Relaxed structures: VW2CN2

Biaxial strain was applied to VW2CN2 in the (010) plane. Positive strain is tensile. Indices refer to the conventional cell of the ordered crystal (Cm). The atoms and the rest of the lattice relaxed, so that the only stress is the imposed one.

VW2CN2 (Cm), -3% biaxial strain in the (010) plane, relaxed in PBEsol (Quantum ESPRESSO):
{"group": "Cm", "cell": {"a": 7.172, "b": 2.893, "c": 5.453, "beta": 102.31}, "sites": [["C", "2a", 0.0535, 0.5, 0.888], ["N", "2a", 0.2221, 0, 0.5543], ["N", "2a", 0.3903, 0.5, 0.2291], ["V", "2a", 0.0005, 0.5, 0.4987], ["W", "2a", 0.1679, 0, 0.17], ["W", "2a", 0.3323, 0.5, 0.8265]]}

VW2CN2 (Cm), -1.5% biaxial strain in the (010) plane, relaxed in PBEsol (Quantum ESPRESSO):
{"group": "Cm", "cell": {"a": 7.283, "b": 2.865, "c": 5.538, "beta": 102.31}, "sites": [["C", "2a", 0.0541, 0.5, 0.8875], ["N", "2a", 0.2224, 0, 0.5537], ["N", "2a", 0.3904, 0.5, 0.2281], ["V", "2a", 0.0003, 0.5, 0.4994], ["W", "2a", 0.1675, 0, 0.1705], ["W", "2a", 0.332, 0.5, 0.8274]]}

VW2CN2 (Cm), +1.5% biaxial strain in the (010) plane, relaxed in PBEsol (Quantum ESPRESSO):
{"group": "Cm", "cell": {"a": 7.505, "b": 2.82, "c": 5.706, "beta": 102.31}, "sites": [["C", "2a", 0.0549, 0.5, 0.8872], ["N", "2a", 0.2228, 0, 0.553], ["N", "2a", 0.3902, 0.5, 0.2267], ["V", "2a", 0.0003, 0.5, 0.5003], ["W", "2a", 0.167, 0, 0.1709], ["W", "2a", 0.3315, 0.5, 0.8285]]}

VW2CN2 (Cm), +3% biaxial strain in the (010) plane, relaxed in PBEsol (Quantum ESPRESSO):
{"group": "Cm", "cell": {"a": 7.616, "b": 2.801, "c": 5.791, "beta": 102.31}, "sites": [["C", "2a", 0.0552, 0.5, 0.8875], ["N", "2a", 0.2227, 0, 0.553], ["N", "2a", 0.3899, 0.5, 0.2262], ["V", "2a", 0.0004, 0.5, 0.5004], ["W", "2a", 0.167, 0, 0.1708], ["W", "2a", 0.3313, 0.5, 0.8287]]}

VW2CN2 (Cm), +3% biaxial strain in the (010) plane, other dimensions held, relaxed in PBEsol (Quantum ESPRESSO):
{"group": "Cm", "cell": {"a": 7.616, "b": 2.841, "c": 5.791, "beta": 102.31}, "sites": [["C", "2a", 0.0551, 0.5, 0.8881], ["N", "2a", 0.2234, 0, 0.5534], ["N", "2a", 0.3895, 0.5, 0.2255], ["V", "2a", 0.0003, 0.5, 0.5005], ["W", "2a", 0.167, 0, 0.1705], ["W", "2a", 0.3315, 0.5, 0.8286]]}
